Computed properties of Hf6VCN6 (I4/mmm)

The starting structure is that of HfN (Fm-3m), with 1/7 of the Hf replaced by V and 1/7 of the N replaced by C in one ordered arrangement.

How was it computed?
We optimised the atoms and lattice with plane-wave r2SCAN in our DFT code, keeping the symmetry. For comparison we relaxed it with PBEsol (our DFT code), the machine-learned potential PET-OMAD-S and the hybrid HSE06 (our DFT code).

Computing times, on virtual CPUs of a shared AMD EPYC server
Method | k-points | One run
r2SCAN (our DFT code) | 10×10×10 | 50 s on 4 CPUs
r2SCAN (VASP) | 10×10×10 | not given
PBEsol (our DFT code) | 10×10×10 | 1.7 min on 2 CPUs
SCAN (VASP) | 10×10×10 | not given
HSE06 (our DFT code) | 10×10×10 | 93 s on 16 CPUs
PET-OMAD-S | n/a | under 1 s on 1 CPU
PBEsol+DMFT (w2dynamics) | 12×12×12 | not given
One run is the wall time to compute the 14-atom cell from scratch, at fixed geometry with those k-points, plus any analysis of its bands, orbitals and charges, which differs between methods. DMFT's k-points and times are for primitive cells, which can have fewer atoms, and one run covers its bands and all the iterations of its loop.

Bulk Hf6VCN6 was computed without spin, since parallel spins gain little or nothing in it. At its relaxed geometry under PBEsol, an antiparallel start keeps its moments and ends about 5 meV per magnetic atom lower, which may be the k-mesh's error, so whether it is magnetic is left open. The formation energy's elemental references include diamond-cubic C. HSE06 tends to make a metal's bands too wide and its moments too large, so a GGA is often nearer to measurement. The density of states is a broadened average over interpolated bands, and can be 20% or more from the value at the Fermi level itself.

What does the calculation predict?
Property | r2SCAN | PBEsol | PET-OMAD-S | HSE06
Formation energy (eV/atom) | −1.672 | −1.643 | −1.701 | −1.559
Bulk modulus (GPa) | n/a | 279 | 253 | n/a
Density of states within 0.4 eV of E_F (states/eV per atom) | 0.36 | 0.38 | n/a | 0.29
Shear modulus (GPa) | n/a | 170 | 159 | n/a

What is known of its stability?
At 0 K, PBEsol finds no imaginary vibration at the zone centre, though PET-OMAD-S finds it unstable, with imaginary vibration in a supercell of 56 atoms (down to 84i cm⁻¹).

Where are the atoms?
Tetragonal, I4/mmm (No. 139), with a = 3.161 Å, c = 31.798 Å
C 2a (0, 0, 0)
N 4e (0, 0, 0.1418), 4e (0, 0, 0.4288), 4e (0, 0, 0.2861)
V 2b (0, 0, 1/2)
Hf 4e (0, 0, 0.2144), 4e (0, 0, 0.3575), 4e (0, 0, 0.0671)